Relaxed structures: Sn4S4Te3Se

Biaxial strain was applied to a sheet of Sn4S4Te3Se in its plane. Positive strain is tensile. Only the atoms relaxed in the strained cells.

A sheet of Sn4S4Te3Se, relaxed in PBEsol (GPAW):
12
Lattice="7.5941 0 0 -3.7971 6.5767 0 0 0 16.1624" pbc="T T F"
Te 1.935 1.075 6.362
Te 5.659 1.075 6.362
Te 0 4.426 6.362
Se 3.797 4.384 6.625
Sn 1.913 3.297 8.213
Sn 5.681 3.297 8.213
Sn 3.797 6.56 8.213
Sn 3.797 0 8.3
S 0 2.192 9.632
S 3.797 2.201 9.671
S -1.907 5.476 9.671
S 1.907 5.476 9.671

A sheet of Sn4S4Te3Se, +1% biaxial strain in its plane, relaxed in PBEsol (GPAW):
12
Lattice="7.6734 0 0 -3.8367 6.6454 0 0 0 16.1624" pbc="T T F"
Te 1.945 1.092 6.385
Te 5.728 1.092 6.385
Te 0 4.462 6.385
Se 3.837 4.43 6.645
Sn 1.934 3.332 8.211
Sn 5.739 3.332 8.211
Sn 3.837 6.627 8.211
Sn 3.837 0 8.281
S 0 2.215 9.617
S 3.837 2.229 9.655
S -1.93 5.531 9.655
S 1.93 5.531 9.655

A sheet of Sn4S4Te3Se, +2% biaxial strain in its plane, relaxed in PBEsol (GPAW):
12
Lattice="7.7494 0 0 -3.8747 6.7112 0 0 0 16.1624" pbc="T T F"
Te 1.959 1.106 6.403
Te 5.79 1.106 6.403
Te 0 4.499 6.403
Se 3.875 4.474 6.66
Sn 1.955 3.366 8.211
Sn 5.795 3.366 8.211
Sn 3.875 6.691 8.211
Sn 3.875 0 8.268
S 0 2.237 9.603
S 3.875 2.253 9.641
S -1.951 5.585 9.641
S 1.951 5.585 9.641

A sheet of Sn4S4Te3Se, +4% biaxial strain in its plane, relaxed in PBEsol (GPAW):
12
Lattice="7.9014 0 0 -3.9507 6.8428 0 0 0 16.1624" pbc="T T F"
Te 1.99 1.132 6.435
Te 5.911 1.132 6.435
Te 0 4.579 6.435
Se 3.951 4.562 6.689
Sn 1.997 3.434 8.211
Sn 5.904 3.434 8.211
Sn 3.951 6.818 8.211
Sn 3.951 0 8.251
S 0 2.281 9.574
S 3.951 2.3 9.614
S -1.992 5.693 9.614
S 1.992 5.693 9.614
